Relaxed structures: TiFePb

In TiFePb, every Fe atom was replaced by Ni or Os. Each began in the structure of TiFePb, and the atoms and the lattice relaxed within its symmetry.

TiOsPb (Cmcm), held on the lattice of TiFePb, relaxed in PBEsol (Quantum ESPRESSO):
{"group": "Cmcm", "cell": {"a": 4.502, "b": 7.777, "c": 5.507}, "sites": [["Os", "4c", 0, 0.3335, 0.75], ["Pb", "4c", 0, 0.333, 0.25], ["Ti", "4a", 0, 0, 0]]}
